Relaxed structures from a DFT study of interstitial Na in MoSi2 (P6222)

They can include metastable forms and reference structures, such as a clean host or a free molecule. Learned potentials proposed many of the starting structures, and made any amorphous part.

A periodic cell (Mo24NaSi48, charge +1), relaxed in r2SCAN:
73
Lattice="0 -7.9397 -6.5772 0 -7.9397 6.5772 -9.1679 0 -6.5772" pbc="T T T"
Si -8.061 -8.63 -10.924
Mo -8.106 -6.025 -10.773
Mo -8.056 -9.961 -8.758
Si -5.723 -8.652 -8.748
Si -8.072 -7.355 -8.716
Mo -5.731 -6.005 -8.721
Si -8.009 -4.657 -8.698
Si -6.785 -11.838 -7.666
Si -4.597 -9.298 -6.565
Mo -2.286 -7.978 -6.554
Si -4.566 -6.688 -6.558
Si -6.895 -5.297 -6.58
Mo -4.579 -4.003 -6.558
Si -6.869 -2.701 -6.58
Mo -6.87 -7.953 -6.531
Mo -9.162 -4.005 -6.532
Na -6.874 -13.608 -6.291
Si -7.098 -10.32 -6.184
Si -5.758 -4.705 -4.456
Si -5.734 -15.257 -4.354
Mo -1.163 -9.966 -4.361
Si -3.439 -8.63 -4.37
Si -5.683 -7.324 -4.353
Mo -8.024 -6.006 -4.397
Mo -3.415 -5.989 -4.388
Si -3.376 -3.356 -4.405
Si -7.995 -3.312 -4.396
Mo -5.709 -2.005 -4.395
Si -5.712 -12.567 -4.299
Si -8.053 -11.391 -4.283
Si -3.42 -11.284 -4.35
Mo -5.694 -9.913 -4.301
Si -8.069 -8.594 -4.304
Si -1.151 -7.328 -4.348
Si -1.164 -4.674 -4.339
Si -5.271 -3.388 -2.528
Si -8.326 -4.717 -2.391
Si -3.49 -15.28 -2.17
Mo -1.175 -13.946 -2.175
Si -3.428 -12.607 -2.164
Si -5.76 -11.3 -2.154
Si -1.235 -11.267 -2.164
Mo -8.041 -9.976 -2.192
Mo -3.428 -9.965 -2.163
Si -5.689 -8.618 -2.155
Si -1.141 -8.63 -2.182
Si -3.456 -7.329 -2.183
Mo -5.672 -5.967 -2.227
Si -1.151 -3.344 -2.159
Mo -3.379 -1.987 -2.19
Si -8.011 -7.305 -2.118
Mo -1.174 -6.004 -2.126
Si -3.309 -4.72 -2.14
Si -2.303 -13.233 0.026
Mo -0.033 -11.887 0.024
Si -2.286 -10.632 0.021
Si -4.58 -9.289 0.012
Si -0.089 -9.232 0.013
Mo -6.877 -8.143 0.021
Mo -2.299 -7.974 0.028
Si -4.554 -6.705 0.01
Si -0.003 -6.674 0.029
Mo -4.514 -3.966 0.034
Si -2.284 -2.7 0.029
Si -0.011 -1.363 0.028
Si -0.02 -14.643 0.056
Si -2.301 -5.303 0.052
Mo -1.158 -9.951 2.215
Si -3.455 -8.605 2.207
Si -1.155 -7.336 2.217
Mo -3.435 -5.999 2.226
Si -1.194 -4.651 2.203
Si -1.093 -8.622 4.411

A periodic cell (Mo24NaSi48, charge -1), relaxed in r2SCAN:
73
Lattice="0 -7.9397 -6.5772 0 -7.9397 6.5772 -9.1679 0 -6.5772" pbc="T T T"
Si -8.04 -8.637 -11.014
Mo -7.998 -9.968 -8.816
Si -5.661 -8.624 -8.785
Si -8.001 -7.459 -8.837
Mo -5.716 -6.022 -8.724
Si -8.179 -5.145 -8.401
Si -6.737 -10.632 -6.684
Si -9.158 -14.614 -6.603
Si -6.916 -13.242 -6.631
Si -4.545 -9.28 -6.616
Mo -6.863 -7.971 -6.606
Mo -2.28 -7.973 -6.604
Si -4.543 -6.691 -6.603
Mo -4.564 -3.982 -6.557
Si -6.872 -2.683 -6.603
Si -6.796 -5.306 -6.507
Si -8.119 -10.844 -4.801
Na -5.465 -12.716 -4.603
Si -3.373 -11.259 -4.462
Si -5.696 -15.29 -4.389
Mo -8.095 -14.036 -4.416
Mo -1.152 -9.963 -4.408
Mo -5.714 -9.836 -4.403
Si -3.442 -8.594 -4.423
Si -8.003 -8.504 -4.372
Si -5.685 -7.307 -4.415
Si -1.124 -7.325 -4.428
Mo -8.002 -5.974 -4.405
Mo -3.409 -5.977 -4.42
Si -1.113 -4.662 -4.422
Si -5.712 -4.636 -4.381
Si -7.974 -3.353 -4.401
Si -3.377 -3.348 -4.416
Mo -5.718 -2.011 -4.415
Si -7.154 -11.953 -3.288
Si -5.735 -3.353 -2.263
Mo -3.387 -2 -2.256
Si -3.43 -15.274 -2.215
Mo -1.127 -13.92 -2.2
Si -3.433 -12.613 -2.25
Si -1.184 -11.293 -2.238
Mo -8.041 -9.893 -2.179
Mo -3.42 -9.938 -2.238
Si -5.702 -8.56 -2.207
Si -1.118 -8.623 -2.244
Si -8.047 -7.3 -2.186
Si -3.48 -7.311 -2.211
Mo -5.729 -5.981 -2.238
Mo -1.187 -6.016 -2.198
Si -7.981 -4.647 -2.214
Si -3.359 -4.633 -2.247
Si -1.107 -3.35 -2.229
Si -5.545 -11.111 -2.076
Mo -4.505 -3.969 -0.178
Mo -0.042 -11.904 -0.089
Si -0.003 -9.242 -0.08
Mo -2.281 -7.985 -0.056
Si -2.255 -2.696 -0.064
Si -2.292 -13.218 -0.036
Si -2.284 -10.625 -0.049
Si -4.576 -9.237 -0.015
Mo -6.86 -7.977 -0.024
Si 0.001 -6.718 0.024
Si -4.576 -6.625 -0.017
Si -2.295 -5.299 -0.032
Mo -0.001 -4.006 0.045
Si -0.004 -1.323 -0.024
Mo -1.151 -9.929 2.129
Si -3.44 -8.616 2.159
Si -1.147 -7.312 2.184
Mo -3.304 -6.061 2.166
Si -1.151 -4.663 2.176
Si -1.109 -8.614 4.364

A periodic cell (Mo24NaSi48, atomic moments summing to 0.8 μB), relaxed in r2SCAN:
73
Lattice="0 -7.9397 -6.5772 0 -7.9397 6.5772 -9.1679 0 -6.5772" pbc="T T T"
Si -8.036 -8.632 -11.016
Mo -8.003 -9.969 -8.818
Si -5.664 -8.626 -8.79
Si -8.014 -7.459 -8.833
Mo -5.737 -6.021 -8.723
Si -8.181 -5.138 -8.394
Si -6.739 -10.639 -6.69
Si -9.155 -14.615 -6.603
Si -6.913 -13.244 -6.631
Si -4.55 -9.276 -6.617
Mo -6.865 -7.976 -6.601
Mo -2.28 -7.971 -6.603
Si -4.543 -6.692 -6.601
Mo -4.558 -3.993 -6.555
Si -6.875 -2.68 -6.593
Si -6.794 -5.309 -6.497
Si -8.132 -10.853 -4.805
Na -5.454 -12.721 -4.616
Si -3.374 -11.265 -4.458
Si -5.698 -15.279 -4.394
Mo -8.087 -14.004 -4.417
Mo -1.149 -9.955 -4.411
Mo -5.733 -9.859 -4.408
Si -3.442 -8.596 -4.421
Si -8.013 -8.501 -4.375
Si -5.684 -7.308 -4.416
Si -1.124 -7.32 -4.427
Mo -8.004 -5.972 -4.406
Mo -3.41 -5.979 -4.418
Si -1.112 -4.655 -4.417
Si -5.708 -4.636 -4.38
Si -7.984 -3.349 -4.4
Si -3.377 -3.346 -4.417
Mo -5.721 -2.01 -4.415
Si -7.124 -11.952 -3.283
Si -3.428 -12.615 -2.252
Si -3.356 -4.633 -2.251
Si -5.733 -3.35 -2.266
Mo -3.386 -1.997 -2.255
Si -3.433 -15.274 -2.217
Mo -1.127 -13.924 -2.2
Si -1.183 -11.295 -2.241
Mo -8.032 -9.9 -2.192
Mo -3.421 -9.943 -2.235
Si -5.703 -8.562 -2.211
Si -1.12 -8.625 -2.247
Si -8.045 -7.298 -2.188
Si -3.481 -7.313 -2.212
Mo -5.73 -5.981 -2.239
Mo -1.184 -6.017 -2.202
Si -7.985 -4.652 -2.217
Si -1.101 -3.349 -2.23
Si -5.535 -11.104 -2.05
Mo -4.5 -3.958 -0.183
Mo -0.038 -11.916 -0.088
Si -0.007 -9.248 -0.083
Mo -2.279 -7.985 -0.057
Si -2.252 -2.692 -0.061
Si -2.292 -13.225 -0.034
Si -2.279 -10.627 -0.047
Si -4.575 -9.233 -0.011
Mo -6.858 -7.976 -0.024
Si 0 -6.719 0.03
Si -4.572 -6.625 -0.019
Si -2.293 -5.296 -0.033
Mo -0.001 -3.997 0.042
Si -0.004 -1.321 -0.024
Mo -1.157 -9.925 2.134
Si -3.441 -8.615 2.159
Si -1.148 -7.313 2.185
Mo -3.304 -6.064 2.165
Si -1.15 -4.665 2.175
Si -1.111 -8.614 4.364

A periodic cell (Mo24NaSi48, charge +1), relaxed in r2SCAN:
73
Lattice="0 -7.9397 -6.5772 0 -7.9397 6.5772 -9.1679 0 -6.5772" pbc="T T T"
Si -8.16 -8.684 -11.016
Mo -8.065 -9.955 -8.778
Si -8.113 -7.316 -8.762
Mo -5.769 -5.959 -8.772
Si -8.011 -4.629 -8.79
Si -5.712 -8.659 -8.703
Si -6.893 -13.251 -6.602
Si -6.89 -10.641 -6.602
Si -4.597 -9.257 -6.583
Mo -6.892 -7.962 -6.597
Mo -2.311 -7.963 -6.62
Si -4.592 -6.659 -6.582
Si -6.908 -5.308 -6.6
Mo -4.593 -4.166 -6.588
Si -6.909 -2.722 -6.592
Mo -1.139 -9.962 -4.461
Si -3.464 -8.621 -4.461
Si -3.474 -3.325 -4.464
Mo -8.094 -13.885 -4.399
Si -5.747 -12.607 -4.41
Si -7.996 -11.292 -4.411
Si -3.405 -11.318 -4.443
Mo -5.75 -9.955 -4.437
Si -8.046 -8.624 -4.416
Si -5.729 -7.318 -4.425
Si -1.167 -7.306 -4.423
Mo -8.047 -5.978 -4.422
Mo -3.438 -5.999 -4.392
Si -5.783 -4.641 -4.423
Si -1.21 -4.636 -4.415
Si -8.026 -3.352 -4.4
Mo -5.81 -1.982 -4.355
Si -6.211 -15.293 -4.066
Mo -3.37 -9.99 -2.386
Si -5.764 -8.582 -2.273
Si -3.44 -7.415 -2.306
Mo -5.78 -5.942 -2.284
Si -3.406 -4.616 -2.28
Si -3.489 -15.214 -2.183
Mo -1.145 -13.926 -2.22
Si -3.408 -12.592 -2.231
Si -5.738 -11.269 -2.224
Si -1.165 -11.291 -2.234
Mo -8.048 -9.961 -2.233
Si -1.142 -8.635 -2.236
Si -8.069 -7.311 -2.229
Mo -1.156 -5.972 -2.227
Si -8.028 -4.651 -2.207
Si -1.161 -3.355 -2.222
Si -5.804 -3.342 -2.228
Mo -3.452 -2.031 -2.191
Si -4.354 -6.331 -0.404
Na -4.604 -9.638 -0.289
Si -2.27 -10.665 -0.062
Si -0.019 -1.319 -0.059
Si -0.005 -14.598 -0.036
Si -2.309 -13.265 -0.032
Mo -0.015 -11.939 -0.013
Si -0.016 -9.25 -0.036
Mo -6.955 -7.925 -0.033
Mo -2.268 -7.905 -0.023
Si -0.005 -6.652 -0.031
Si -2.222 -5.247 -0.021
Mo -4.596 -3.966 -0.042
Mo -0.003 -3.995 -0.028
Si -2.282 -2.693 -0.038
Si -4.691 -7.85 1.077
Mo -1.141 -9.96 2.155
Si -1.088 -7.276 2.158
Mo -3.422 -5.977 2.168
Si -1.155 -4.645 2.181
Si -3.159 -8.668 2.384
Si -1.109 -8.608 4.367

A periodic cell (Mo24NaSi48, charge -1), relaxed in r2SCAN:
73
Lattice="0 -7.9397 -6.5772 0 -7.9397 6.5772 -9.1679 0 -6.5772" pbc="T T T"
Si -7.924 -8.569 -10.933
Si -4.898 -7.897 -9.962
Mo -5.779 -5.826 -8.765
Mo -7.988 -9.924 -8.728
Si -7.966 -7.258 -8.747
Si -7.963 -4.594 -8.748
Si -5.768 -8.973 -8.363
Si -9.124 -14.564 -6.569
Si -6.866 -13.126 -6.631
Mo -4.535 -11.875 -6.552
Si -9.132 -9.234 -6.55
Si -9.117 -6.648 -6.564
Si -6.849 -5.262 -6.582
Mo -9.119 -3.95 -6.561
Si -6.829 -2.666 -6.572
Mo -9.121 -11.866 -6.538
Si -6.828 -10.608 -6.516
Si -4.416 -9.231 -6.487
Mo -6.887 -7.951 -6.488
Si -4.565 -6.61 -6.546
Si -9.107 -1.289 -6.532
Mo -2.18 -7.955 -6.414
Si -5.842 -14.591 -4.815
Mo -8.05 -13.833 -4.406
Si -3.321 -11.229 -4.377
Mo -5.662 -9.886 -4.358
Si -5.657 -7.271 -4.378
Mo -7.97 -5.945 -4.398
Mo -3.399 -5.938 -4.357
Si -5.714 -4.626 -4.396
Si -1.145 -4.611 -4.38
Si -3.381 -3.359 -4.386
Si -7.956 -3.305 -4.378
Mo -5.711 -2.051 -4.429
Si -5.628 -12.355 -4.292
Si -7.968 -11.236 -4.347
Mo -1.054 -9.921 -4.337
Si -8.021 -8.569 -4.349
Si -3.393 -8.573 -4.328
Si -1.037 -7.289 -4.344
Mo -0.983 -13.814 -2.182
Si -3.37 -12.526 -2.198
Si -1.122 -11.245 -2.17
Mo -7.987 -9.903 -2.181
Mo -3.387 -9.907 -2.176
Si -5.641 -8.564 -2.184
Si -1.045 -8.576 -2.173
Si -7.993 -7.256 -2.185
Si -3.386 -7.291 -2.218
Mo -5.68 -5.942 -2.188
Mo -1.094 -5.942 -2.175
Si -7.988 -4.611 -2.209
Si -3.358 -4.612 -2.173
Si -5.698 -3.398 -2.201
Si -1.117 -3.326 -2.169
Mo -3.382 -2.083 -2.206
Si -5.718 -11.211 -2.131
Na -3.174 -15.127 -2.025
Si -4.438 -6.626 -0.108
Si -2.269 -13.242 -0.008
Mo -4.53 -11.897 0.015
Si -2.238 -10.626 -0.002
Si -4.554 -9.229 0.021
Mo -6.838 -7.907 -0.036
Mo -2.235 -7.943 -0.018
Si -2.228 -5.223 0.002
Si -2.202 -2.636 0.013
Si -3.192 -8.723 2.097
Mo -3.374 -5.89 2.113
Mo -1.084 -9.93 2.211
Si -1.102 -7.243 2.235
Si -1.091 -4.587 2.203
Si -1.048 -8.604 4.447

A periodic cell (Mo24NaSi48, atomic moments summing to 0.8 μB), relaxed in r2SCAN:
73
Lattice="0 -7.9397 -6.5772 0 -7.9397 6.5772 -9.1679 0 -6.5772" pbc="T T T"
Si -8.153 -8.694 -11.019
Mo -8.071 -9.957 -8.774
Si -8.114 -7.321 -8.764
Mo -5.78 -5.962 -8.768
Si -8.012 -4.63 -8.789
Si -5.709 -8.658 -8.713
Si -6.893 -13.256 -6.604
Si -6.891 -10.643 -6.603
Si -4.598 -9.254 -6.586
Mo -6.887 -7.964 -6.596
Mo -2.315 -7.964 -6.62
Si -4.593 -6.663 -6.585
Si -6.908 -5.309 -6.597
Mo -4.594 -4.166 -6.588
Si -6.911 -2.718 -6.59
Mo -1.14 -9.961 -4.459
Si -3.467 -8.621 -4.458
Si -3.476 -3.321 -4.463
Mo -8.102 -13.882 -4.396
Si -5.747 -12.608 -4.412
Si -7.996 -11.293 -4.409
Si -3.405 -11.32 -4.445
Mo -5.755 -9.955 -4.436
Si -8.044 -8.622 -4.413
Si -5.723 -7.32 -4.421
Si -1.166 -7.31 -4.421
Mo -8.046 -5.981 -4.419
Mo -3.434 -6.003 -4.394
Si -5.78 -4.641 -4.42
Si -1.214 -4.633 -4.417
Si -8.023 -3.351 -4.4
Mo -5.808 -2.005 -4.349
Si -6.218 -15.295 -4.072
Mo -3.377 -9.998 -2.389
Si -5.759 -8.581 -2.265
Si -3.438 -7.416 -2.299
Mo -5.771 -5.935 -2.286
Si -3.4 -4.613 -2.282
Si -3.492 -15.218 -2.196
Mo -1.145 -13.924 -2.221
Si -3.411 -12.595 -2.232
Si -5.743 -11.27 -2.221
Si -1.167 -11.291 -2.234
Mo -8.052 -9.962 -2.234
Si -1.147 -8.641 -2.232
Si -8.064 -7.307 -2.222
Mo -1.148 -5.97 -2.232
Si -8.025 -4.651 -2.206
Si -1.159 -3.353 -2.224
Si -5.801 -3.344 -2.229
Mo -3.44 -2.025 -2.194
Si -4.337 -6.325 -0.402
Na -4.598 -9.624 -0.278
Si -2.269 -10.665 -0.064
Si -0.022 -1.313 -0.058
Si -0.011 -14.601 -0.035
Si -2.31 -13.266 -0.036
Mo -0.016 -11.94 -0.011
Si -0.016 -9.25 -0.034
Mo -6.985 -7.929 -0.028
Mo -2.251 -7.912 -0.019
Si -0.002 -6.655 -0.03
Si -2.216 -5.251 -0.024
Mo -4.597 -3.958 -0.048
Mo -0.002 -3.999 -0.028
Si -2.28 -2.693 -0.039
Si -4.704 -7.825 1.07
Mo -1.137 -9.956 2.155
Si -1.085 -7.277 2.162
Mo -3.417 -5.965 2.176
Si -1.156 -4.644 2.18
Si -3.168 -8.665 2.363
Si -1.112 -8.607 4.367

A periodic cell (Mo54NaSi108, charge +1), relaxed in r2SCAN:
163
Lattice="0 0 13.1544 13.7519 0 0 6.876 11.9095 0" pbc="T T T"
Mo 11.457 -0.001 0.001
Si 13.716 1.264 0.018
Mo 4.62 4.031 -0.001
Mo 13.676 4.011 0.003
Si 13.748 6.627 0.002
Si 4.676 6.691 0.018
Mo 6.88 7.941 0.001
Mo 11.456 7.931 -0.001
Mo 9.163 11.737 0.006
Si 15.943 4.093 1.127
Si 8.056 0.626 2.188
Si 12.613 0.633 2.21
Si 3.427 0.651 2.155
Mo 5.757 1.971 2.189
Mo 10.296 1.978 2.186
Si 8.008 3.315 2.187
Si 12.465 3.253 2.172
Si 10.301 4.633 2.191
Si 5.81 4.661 2.184
Mo 3.463 5.971 2.218
Mo 8.019 5.96 2.187
Mo 12.543 5.991 2.229
Si 5.722 7.307 2.218
Si 10.269 7.31 2.2
Si 14.881 7.277 2.197
Si 8.044 8.593 2.193
Si 12.619 8.599 2.199
Si 17.213 8.598 2.199
Mo 10.323 9.91 2.223
Mo 14.902 9.918 2.184
Mo 19.473 9.918 2.197
Si 7.984 11.242 2.198
Si 12.574 11.251 2.187
Si 17.17 11.254 2.191
Mo 14.833 2.005 2.262
Si 3.744 3.273 2.41
Si 14.418 4.574 2.568
Si 1.099 0.626 4.394
Si 5.721 0.628 4.385
Si 10.29 0.644 4.389
Mo 3.437 1.966 4.415
Mo 8.023 1.981 4.373
Mo 12.572 1.977 4.406
Si 5.78 3.326 4.406
Si 10.312 3.309 4.389
Si 8.008 4.625 4.385
Si 12.521 4.612 4.441
Si 3.412 4.661 4.429
Mo 5.74 5.959 4.389
Mo 10.293 5.953 4.392
Mo 14.882 5.988 4.441
Si 8.036 7.293 4.389
Si 12.608 7.321 4.403
Si 17.214 7.306 4.394
Si 5.711 8.596 4.395
Si 10.284 8.588 4.392
Si 14.874 8.601 4.385
Mo 8.012 9.923 4.385
Mo 12.613 9.928 4.384
Mo 17.187 9.925 4.383
Si 19.488 11.25 4.396
Si 10.334 11.261 4.375
Si 14.92 11.252 4.382
Si 14.923 3.26 4.492
Si 4.601 1.28 6.573
Si 9.168 1.295 6.574
Si 13.743 1.29 6.588
Si 2.301 2.653 6.606
Si 6.891 2.664 6.573
Si 11.447 2.668 6.585
Mo 4.582 3.97 6.568
Mo 9.164 3.967 6.571
Mo 13.743 3.972 6.585
Si 6.88 5.27 6.575
Si 11.438 5.28 6.597
Si 16.038 5.275 6.602
Si 4.586 6.643 6.581
Si 9.159 6.644 6.577
Si 13.731 6.655 6.593
Mo 6.871 7.94 6.577
Mo 11.452 7.942 6.575
Mo 16.045 7.947 6.581
Si 9.161 9.24 6.575
Si 13.751 9.246 6.575
Si 18.335 9.245 6.577
Si 6.875 10.605 6.584
Si 11.457 10.6 6.566
Si 16.046 10.61 6.574
Mo 9.164 11.9 6.572
Mo 13.76 11.898 6.56
Mo 18.331 11.904 6.58
Si 3.49 0.61 8.736
Mo 5.773 1.969 8.727
Si 3.426 3.308 8.72
Si 8.044 0.649 8.758
Si 12.622 0.644 8.771
Mo 10.308 1.984 8.767
Mo 14.886 1.979 8.75
Si 8.008 3.311 8.758
Si 12.575 3.315 8.768
Si 5.763 4.613 8.754
Si 10.323 4.619 8.768
Si 14.912 4.619 8.758
Mo 8.024 5.949 8.761
Mo 3.446 5.952 8.761
Mo 12.59 5.955 8.764
Si 5.714 7.292 8.763
Si 10.291 7.286 8.768
Si 14.87 7.311 8.752
Si 8.043 8.583 8.761
Si 12.62 8.588 8.766
Si 17.211 8.605 8.751
Mo 10.322 9.91 8.758
Mo 14.901 9.929 8.761
Mo 19.476 9.923 8.762
Si 12.601 11.242 8.753
Si 8.002 11.261 8.771
Si 17.17 11.261 8.766
Mo 3.524 1.948 10.8
Si 5.731 0.634 10.928
Si 5.764 3.305 10.932
Si 14.87 3.351 10.905
Si 3.462 4.526 10.871
Si 8.007 4.619 10.946
Mo 5.742 5.961 10.942
Mo 14.872 6 10.901
Si 8.042 7.289 10.949
Si 17.236 7.318 10.911
Si 5.724 8.597 10.95
Si 14.868 8.611 10.945
Mo 8.008 9.904 10.929
Si 10.347 11.236 10.942
Si 10.298 0.648 10.953
Si 1.149 0.652 10.962
Mo 8.025 1.982 10.958
Mo 12.594 1.971 10.956
Si 10.328 3.318 10.952
Si 12.565 4.622 10.953
Mo 10.305 5.954 10.957
Si 12.616 7.295 10.957
Si 10.287 8.585 10.958
Mo 12.614 9.913 10.958
Mo 17.191 9.928 10.959
Si 14.919 11.261 10.953
Si 19.512 11.26 10.955
Si 16.299 5.6 12.782
Na 2.282 2.312 12.906
Si 4.61 1.265 13.113
Si 9.164 1.299 13.143
Si 6.888 2.68 13.133
Si 11.443 2.67 13.123
Mo 9.161 3.969 13.148
Si 6.891 5.274 13.129
Si 11.449 5.276 13.146
Si 9.169 6.641 13.147
Mo 16.047 7.972 13.142
Si 18.339 9.261 13.148
Si 6.873 10.581 13.147
Si 11.46 10.578 13.147
Si 16.042 10.627 13.147
Mo 6.876 0.001 13.153
Si 9.171 9.241 13.152
Si 13.743 9.234 13.152

A periodic cell (Mo54NaSi108, charge -1), relaxed in r2SCAN:
163
Lattice="0 0 13.1544 13.7519 0 0 6.876 11.9095 0" pbc="T T T"
Mo 6.883 0.008 0.006
Mo 11.461 0.006 0
Si 9.182 1.309 0.003
Si 2.279 2.671 0.008
Si 6.9 2.671 0.001
Si 11.46 2.681 0.006
Mo 9.167 3.969 0
Si 6.876 5.268 0.007
Si 14.718 5.217 1.762
Si 3.645 3.162 2.076
Mo 12.514 6.009 2.15
Mo 17.19 6.014 2.106
Si 3.463 0.594 2.182
Si 12.625 0.647 2.187
Si 8.072 0.661 2.196
Mo 1.12 1.909 2.153
Mo 5.766 1.968 2.196
Mo 10.328 1.989 2.201
Si 8.008 3.334 2.2
Si 12.626 3.333 2.196
Si 10.33 4.624 2.188
Si 5.743 4.655 2.227
Mo 8.041 5.954 2.162
Si 5.723 7.314 2.186
Si 10.27 7.307 2.184
Si 14.919 7.478 2.244
Si 8.043 8.586 2.192
Si 12.601 8.617 2.193
Si 17.235 8.611 2.176
Mo 5.735 9.934 2.189
Mo 10.312 9.92 2.195
Mo 14.901 9.96 2.194
Si 7.996 11.238 2.171
Si 12.595 11.261 2.198
Si 17.181 11.269 2.195
Si 15.704 4.005 3.19
Si 1.145 0.542 4.365
Si 5.716 0.633 4.407
Si 10.286 0.646 4.395
Mo 3.451 1.866 4.368
Mo 8.025 1.988 4.391
Mo 12.575 1.965 4.41
Si 5.789 3.307 4.434
Si 10.345 3.334 4.39
Si 8.027 4.636 4.394
Si 12.611 4.638 4.383
Mo 5.858 6.035 4.383
Mo 10.316 5.962 4.39
Mo 14.806 6.073 4.377
Si 8.039 7.282 4.389
Si 12.615 7.312 4.391
Si 17.22 7.324 4.369
Si 5.729 8.602 4.393
Si 10.292 8.589 4.393
Si 14.864 8.626 4.428
Mo 8.023 9.914 4.386
Mo 12.605 9.939 4.392
Mo 17.191 9.933 4.384
Si 10.346 11.251 4.401
Si 14.92 11.271 4.396
Si 19.493 11.252 4.393
Na 3.654 4.724 4.566
Si 14.802 2.903 4.766
Mo 6.889 0.001 6.587
Si 4.615 1.305 6.595
Si 9.172 1.302 6.587
Si 13.749 1.26 6.628
Si 6.899 2.666 6.611
Si 11.442 2.67 6.597
Mo 9.182 3.97 6.585
Mo 13.697 3.953 6.644
Si 6.902 5.277 6.597
Si 11.461 5.268 6.578
Si 16.003 5.296 6.609
Si 4.58 6.603 6.566
Si 9.171 6.645 6.581
Si 13.743 6.649 6.576
Mo 11.455 7.947 6.584
Mo 6.886 7.956 6.61
Mo 16.051 7.969 6.587
Si 9.17 9.237 6.592
Si 13.749 9.25 6.591
Si 18.343 9.23 6.585
Si 6.88 10.592 6.592
Si 11.464 10.607 6.59
Si 16.051 10.609 6.588
Mo 9.171 11.879 6.608
Mo 18.337 11.903 6.587
Si 2.416 2.667 6.659
Mo 4.666 3.946 6.737
Si 3.475 0.646 8.781
Si 12.623 0.644 8.789
Si 8.049 0.653 8.782
Mo 1.166 1.978 8.784
Mo 5.766 1.962 8.809
Mo 10.316 1.983 8.78
Si 3.433 3.325 8.814
Si 8.028 3.318 8.786
Si 12.576 3.315 8.787
Si 5.802 4.616 8.803
Si 10.338 4.627 8.773
Si 14.93 4.62 8.773
Mo 8.041 5.958 8.783
Mo 12.603 5.969 8.775
Mo 17.188 5.973 8.791
Si 5.704 7.29 8.764
Si 10.299 7.295 8.771
Si 14.88 7.302 8.764
Si 8.049 8.592 8.778
Si 12.625 8.601 8.769
Si 17.216 8.598 8.768
Mo 10.326 9.923 8.785
Mo 14.898 9.934 8.776
Mo 19.483 9.931 8.78
Si 8.005 11.257 8.78
Si 12.598 11.263 8.779
Si 17.173 11.262 8.773
Si 3.445 4.615 10.927
Si 12.573 4.633 10.948
Mo 14.902 5.97 10.949
Si 12.61 7.309 10.935
Si 5.721 0.643 10.966
Si 1.131 0.65 10.963
Si 10.299 0.652 10.966
Mo 3.441 1.987 10.973
Mo 8.039 1.987 10.977
Mo 12.606 1.983 10.959
Si 5.778 3.314 10.965
Si 10.335 3.321 10.967
Si 14.932 3.328 10.952
Si 8.011 4.627 10.972
Mo 5.739 5.963 10.968
Mo 10.311 5.962 10.963
Si 8.043 7.298 10.963
Si 17.215 7.305 10.953
Si 5.717 8.595 10.953
Si 10.287 8.597 10.961
Si 14.877 8.605 10.95
Mo 8.021 9.928 10.959
Mo 12.611 9.934 10.959
Mo 17.199 9.938 10.954
Si 10.342 11.262 10.963
Si 14.926 11.266 10.965
Si 19.503 11.261 10.963
Si 16.125 5.288 13.034
Si 4.596 1.286 13.139
Si 13.747 1.295 13.144
Mo 4.605 3.959 13.123
Mo 13.71 3.993 13.093
Si 11.426 5.274 13.133
Si 4.602 6.679 13.143
Si 9.167 6.653 13.146
Si 13.723 6.717 13.086
Mo 11.455 7.967 13.136
Mo 16.037 7.992 13.127
Si 9.167 9.248 13.148
Si 13.755 9.274 13.145
Si 18.342 9.264 13.142
Si 6.876 10.608 13.146
Si 16.053 10.624 13.147
Mo 9.175 11.894 13.148
Mo 6.878 7.953 13.15
Si 11.463 10.606 13.151
